Relaxed structures: Na2Au2PbGe

One point defect at a time was put into Na2Au2PbGe: Na vacancy (site 2 of 2); B interstitial. The perfect cell has 24 atoms. Its lattice was held, and the atoms relaxed.

A neutral Na vacancy (site 2 of 2) in Na2Au2PbGe (Cm), 24-atom cell, relaxed in PBE:
23
Lattice="-5.1383 -4.6292 5.6077 5.1383 -4.6292 -5.6077 5.7326 -4.6292 5.704" pbc="T T T"
Au 4.214 -4.629 -4.379
Na 3.134 -6.965 -2.354
Au 6.131 -6.936 -1.141
Pb 3.469 -4.629 -0.033
Pb 3.443 -9.258 0.165
Na 6.719 -9.258 1.349
Na 1.289 -6.949 1.324
Au -0.859 -4.629 1.344
Na 1.289 -2.309 1.324
Au 4.582 -6.9 1.387
Na -2.004 -6.922 3.254
Na 3.428 -4.629 3.344
Ge 0.377 -9.258 3.495
Ge 5.781 -11.567 3.635
Ge 5.781 -6.949 3.635
Ge 0.284 -4.629 3.629
Au 6.49 -9.258 4.523
Au 0.993 -6.952 4.467
Pb 3.711 -11.468 5.569
Pb 3.711 -7.049 5.569
Na 1.573 -9.258 6.939
Au -0.557 -6.988 6.994
Au 1.405 -9.258 10.114

A neutral B interstitial in Na2Au2PbGe (Cm), 24-atom cell, relaxed in PBE:
25
Lattice="-5.1383 -4.6292 5.6077 5.1383 -4.6292 -5.6077 5.7326 -4.6292 5.704" pbc="T T T"
Au 4.287 -4.681 -4.107
Na 3.137 -6.918 -2.21
Au 6.156 -6.889 -1.176
Pb 3.364 -9.2 0.114
Pb 3.448 -4.564 0.106
Na 6.554 -9.325 1.355
Na 1.267 -6.986 1.399
Au 4.523 -6.908 1.351
Au -0.815 -4.727 1.411
Na 1.248 -2.29 1.357
Na 3.407 -9.199 3.403
Na -1.907 -6.864 3.437
Na 3.356 -4.665 3.361
Ge 5.767 -6.736 3.544
Ge 5.646 -11.563 3.687
Ge 0.348 -9.177 3.741
Ge 0.266 -4.591 3.717
Au 6.682 -8.887 4.45
Au 1.152 -6.865 4.544
B 5.293 -10.225 5.237
Pb 3.829 -6.939 5.741
Pb 3.507 -11.79 5.864
Na 1.518 -9.148 6.94
Au -0.709 -6.871 7.047
Au 1.36 -9.163 10.193
